Tetragonal Rb3VSe4 from first principles

The starting structure is that of K3VSe4 (I-42m), with K replaced by Rb.

The geometry is from PBE (GPAW, 550 eV cutoff) under symmetry constraints. Values from the machine-learned potential PET-OMat-S follow a separate relaxation.

Computing times, on virtual CPUs of a shared server
Method | k-points | One run
PBE (GPAW) | 5×5×5 | 3.1 min on 2 CPUs
PET-OMat-S | n/a | under 1 s on 1 CPU
One run is the wall time to compute the 8-atom cell from scratch, at fixed geometry with those k-points, plus any analysis of its bands, orbitals and charges, which differs between methods.

A machine-learned potential finds that this structure, once disturbed, distorts and gains at least 84 meV per atom.

Method | Band gap (eV) | Formation energy (eV/atom) | Volume per atom (Å³)
PBE | 1.34 | −0.974 | 44.98
PET-OMat-S | n/a | −0.974 | 44.92

In PBE the gap is direct; the valence edge is mainly Se p; the conduction edge is mainly V d.

At 0 K, PET-OMat-S finds it unstable, with imaginary vibration at the zone centre (down to 26i cm⁻¹).

data_Rb3VSe4
_symmetry_space_group_name_H-M 'I-42m'
_symmetry_Int_Tables_number 121
_cell_length_a 7.3
_cell_length_b 7.3
_cell_length_c 13.506
_cell_angle_alpha 90
_cell_angle_beta 90
_cell_angle_gamma 90
loop_
_atom_site_label
_atom_site_fract_x
_atom_site_fract_y
_atom_site_fract_z
V1 0 0 0
Se1 0.3164 0.3164 0.4035
Rb1 0 0 0.5
Rb2 0 0.5 0.25

Rb has 4 Se at 3.38 to 3.52 Å; V has 4 Se at 2.30 Å.